Relaxed structures: SrH2

The outermost plane of H on both faces of a (111) film of SrH2 was replaced by Cl or Br. The film has 9 atoms in its cell. They relaxed, at the in-plane lattice that an earlier step gave it.

A (111) film of SrH2, about 10 Å thick, relaxed in PBE (GPAW):
9
Lattice="4.1511 0 0 -2.0755 3.595 0 0 0 21.4733" pbc="T T F"
H 0 0 6.533
Sr 2.076 1.198 7.362
H 0 2.397 8.221
H 2.076 1.198 9.874
Sr 0 2.397 10.737
H 0 0 11.599
H 0 2.397 13.252
Sr 0 0 14.111
H 2.076 1.198 14.94

A (111) film of SrH2, about 10 Å thick, with Cl for the outermost H, relaxed in PBE (GPAW):
9
Lattice="4.1511 0 0 -2.0755 3.595 0 0 0 21.3933" pbc="T T F"
Cl 0 0 5.73
Sr 2.076 1.198 7.282
H 0 2.397 8.175
H 2.076 1.198 9.828
Sr 0 2.397 10.697
H 0 0 11.565
H 0 2.397 13.218
Sr 0 0 14.112
Cl 2.076 1.198 15.664

A (111) film of SrH2, about 10 Å thick, with Br for the outermost H, relaxed in PBE (GPAW):
9
Lattice="4.1511 0 0 -2.0755 3.595 0 0 0 21.3933" pbc="T T F"
Br 0 0 5.481
Sr 2.076 1.198 7.279
H 0 2.397 8.169
H 2.076 1.198 9.831
Sr 0 2.397 10.697
H 0 0 11.563
H 0 2.397 13.224
Sr 0 0 14.114
Br 2.076 1.198 15.912
